Relaxed structures from a DFT study of Zn on Zr's site in ZrO2 (P21/c)

They can include metastable forms, forms that only their symmetry keeps from distorting, and reference structures, such as a clean host or a free molecule. Many lattices were held, and may come from another functional.

A supercell with the defect (48 O, 1 Zn and 23 Zr atoms, charge -2), relaxed in r2SCAN:
72
Lattice="6.0116 -5.229 -5.2649 6.0116 5.229 -5.2649 9.4467 0 5.2437" pbc="T T T"
Zn 13.044 0.141 -8.99
O 11.301 1.348 -7.989
O 11.793 -1.406 -7.762
O 8.506 0.862 -7.071
O 13.697 0.863 -7.009
Zr 10.296 -0.211 -6.827
Zr 15.385 -0.222 -6.824
Zr 7.337 2.418 -6.361
Zr 7.351 -2.871 -6.346
O 14.236 -1.771 -6.089
O 9.08 -1.744 -6.099
O 9.094 3.467 -6.101
O 10.935 1.247 -5.382
O 16.078 1.275 -5.388
O 11.408 -1.281 -5.151
O 16.556 -1.269 -5.159
O 6.256 -1.247 -5.155
O 6.247 3.986 -5.173
O 8.059 -3.465 -4.459
O 8.092 1.75 -4.446
O 13.236 1.759 -4.431
Zr 9.766 -2.427 -4.187
Zr 14.992 -2.402 -4.175
Zr 14.975 2.84 -4.177
Zr 9.834 2.852 -4.16
Zr 12.055 0.21 -3.754
Zr 6.912 0.223 -3.749
Zr 17.213 0.227 -3.746
O 8.656 -0.851 -3.463
O 13.802 -0.87 -3.474
O 18.933 -0.872 -3.484
O 8.722 4.334 -3.443
O 10.494 -3.884 -2.762
O 5.343 1.321 -2.764
O 10.492 1.346 -2.758
O 15.63 1.352 -2.763
O 5.859 -1.357 -2.531
O 16.113 -1.355 -2.532
O 10.971 -1.345 -2.522
O 11.029 3.877 -2.522
O 12.812 -4.359 -1.828
O 2.538 0.851 -1.825
O 7.667 0.868 -1.815
O 12.821 0.872 -1.83
Zr 4.268 -0.244 -1.545
Zr 9.403 -0.22 -1.54
Zr 14.553 -0.23 -1.538
Zr 6.493 -2.885 -1.147
Zr 11.64 -2.836 -1.118
Zr 6.471 2.398 -1.114
Zr 11.657 2.403 -1.117
O 8.227 -1.745 -0.835
O 13.345 -1.717 -0.84
O 13.374 3.505 -0.839
O 15.116 -3.859 -0.259
O 4.912 1.259 -0.129
O 10.079 1.27 -0.141
O 15.213 1.279 -0.14
O 5.403 -1.269 0.1
O 10.549 -1.264 0.1
O 12.385 -3.484 0.806
O 7.241 1.741 0.823
O 12.418 1.747 0.795
Zr 14.183 -2.467 1.085
Zr 14.17 2.884 1.082
Zr 6.054 0.214 1.52
Zr 11.254 0.214 1.495
O 7.803 -0.857 1.794
O 12.97 -0.896 1.786
O 9.671 1.326 2.461
O 10.133 -1.348 2.716
Zr 8.572 -0.195 3.736

A supercell with the defect (48 O, 1 Zn and 23 Zr atoms, charge -2), relaxed in HSE06:
72
Lattice="5.9601 -5.2327 -5.182 5.9601 5.2327 -5.182 9.4124 0 5.2144" pbc="T T T"
Zn 12.933 0.147 -8.84
O 11.21 1.357 -7.848
O 11.692 -1.42 -7.638
O 8.416 0.832 -6.934
O 13.57 0.826 -6.826
Zr 10.216 -0.207 -6.717
Zr 15.27 -0.219 -6.69
Zr 7.273 2.422 -6.258
Zr 7.287 -2.867 -6.241
O 9.027 -1.773 -6.021
O 14.157 -1.811 -5.997
O 9.039 3.439 -6.022
O 10.854 1.245 -5.271
O 15.969 1.272 -5.259
O 11.327 -1.274 -5.06
O 16.442 -1.265 -5.05
O 6.198 -1.246 -5.081
O 6.187 3.978 -5.103
O 7.985 -3.429 -4.352
O 8.009 1.782 -4.338
O 13.12 1.802 -4.297
Zr 9.702 -2.426 -4.106
Zr 14.89 -2.408 -4.076
Zr 14.874 2.839 -4.078
Zr 9.761 2.852 -4.078
Zr 6.86 0.217 -3.679
Zr 11.977 0.21 -3.667
Zr 17.104 0.224 -3.64
O 8.615 -0.819 -3.418
O 13.735 -0.834 -3.416
O 18.835 -0.84 -3.407
O 8.685 4.371 -3.396
O 10.425 -3.881 -2.682
O 5.302 1.321 -2.704
O 10.422 1.352 -2.679
O 15.533 1.359 -2.666
O 5.812 -1.362 -2.489
O 16.013 -1.359 -2.455
O 10.899 -1.349 -2.465
O 10.958 3.875 -2.462
O 2.495 0.824 -1.77
O 12.712 -4.396 -1.733
O 7.594 0.834 -1.739
O 12.719 0.837 -1.736
Zr 4.234 -0.239 -1.513
Zr 9.342 -0.217 -1.492
Zr 14.463 -0.227 -1.473
Zr 6.451 -2.882 -1.107
Zr 11.569 -2.835 -1.063
Zr 6.43 2.403 -1.077
Zr 11.585 2.407 -1.063
O 8.198 -1.779 -0.823
O 13.287 -1.752 -0.814
O 13.314 3.472 -0.813
O 15.033 -3.872 -0.188
O 4.883 1.257 -0.101
O 10.019 1.265 -0.094
O 15.127 1.27 -0.077
O 5.37 -1.265 0.108
O 10.488 -1.26 0.125
O 12.295 -3.453 0.865
O 7.178 1.778 0.869
O 12.326 1.777 0.854
Zr 14.099 -2.467 1.119
Zr 14.088 2.876 1.116
Zr 6.024 0.211 1.527
Zr 11.191 0.211 1.52
O 12.918 -0.863 1.784
O 7.787 -0.821 1.771
O 9.623 1.333 2.477
O 10.083 -1.352 2.71
Zr 8.534 -0.194 3.721

A supercell with the defect (48 O, 1 Zn and 23 Zr atoms, charge -2), relaxed in PBEsol:
72
Lattice="5.9911 -5.2155 -5.237 5.9911 5.2155 -5.237 9.3928 0 5.191" pbc="T T T"
Zn 12.991 0.149 -8.948
O 11.246 1.348 -7.941
O 11.756 -1.401 -7.734
O 8.467 0.843 -7.017
O 13.629 0.838 -6.956
Zr 10.26 -0.217 -6.795
Zr 15.326 -0.227 -6.797
Zr 12.446 2.334 -6.382
Zr 7.318 -2.868 -6.311
Zr 7.303 2.406 -6.325
O 9.051 -1.757 -6.086
O 14.185 -1.788 -6.088
O 9.065 3.441 -6.088
O 10.879 1.243 -5.352
O 15.999 1.27 -5.366
O 16.489 -1.262 -5.158
O 6.23 3.974 -5.154
O 11.365 -1.274 -5.141
O 6.24 -1.243 -5.137
O 8.017 -3.436 -4.421
O 8.049 1.764 -4.409
O 13.167 1.775 -4.401
Zr 9.73 -2.412 -4.173
Zr 14.929 -2.391 -4.171
Zr 14.912 2.839 -4.173
Zr 9.797 2.85 -4.149
Zr 6.877 0.228 -3.731
Zr 11.997 0.216 -3.744
Zr 17.129 0.233 -3.744
O 18.852 -0.855 -3.504
O 8.626 -0.828 -3.469
O 13.749 -0.848 -3.49
O 8.697 4.346 -3.452
O 15.55 1.352 -2.758
O 10.439 -3.871 -2.748
O 5.311 1.321 -2.743
O 10.437 1.346 -2.745
O 5.84 -1.355 -2.531
O 16.045 -1.353 -2.549
O 10.925 -1.344 -2.532
O 10.985 3.865 -2.529
O 12.741 -4.367 -1.817
O 2.518 0.832 -1.8
O 7.62 0.846 -1.797
O 12.751 0.85 -1.82
Zr 14.488 -0.235 -1.553
Zr 4.252 -0.249 -1.542
Zr 9.362 -0.225 -1.546
Zr 11.577 -2.834 -1.126
Zr 6.433 2.386 -1.114
Zr 11.594 2.39 -1.126
O 8.195 -1.759 -0.859
O 13.289 -1.732 -0.873
O 13.317 3.477 -0.872
O 15.037 -3.856 -0.27
O 15.129 1.271 -0.154
O 4.878 1.253 -0.126
O 10.02 1.264 -0.146
O 5.383 -1.265 0.081
O 10.503 -1.259 0.073
O 12.313 -3.456 0.797
O 7.192 1.757 0.825
O 12.345 1.759 0.785
Zr 14.099 2.88 1.049
Zr 14.115 -2.452 1.052
Zr 6.012 0.22 1.502
Zr 11.189 0.219 1.469
O 12.91 -0.876 1.735
O 7.767 -0.835 1.751
O 9.61 1.326 2.438
O 10.084 -1.346 2.671
Zr 8.526 -0.2 3.692
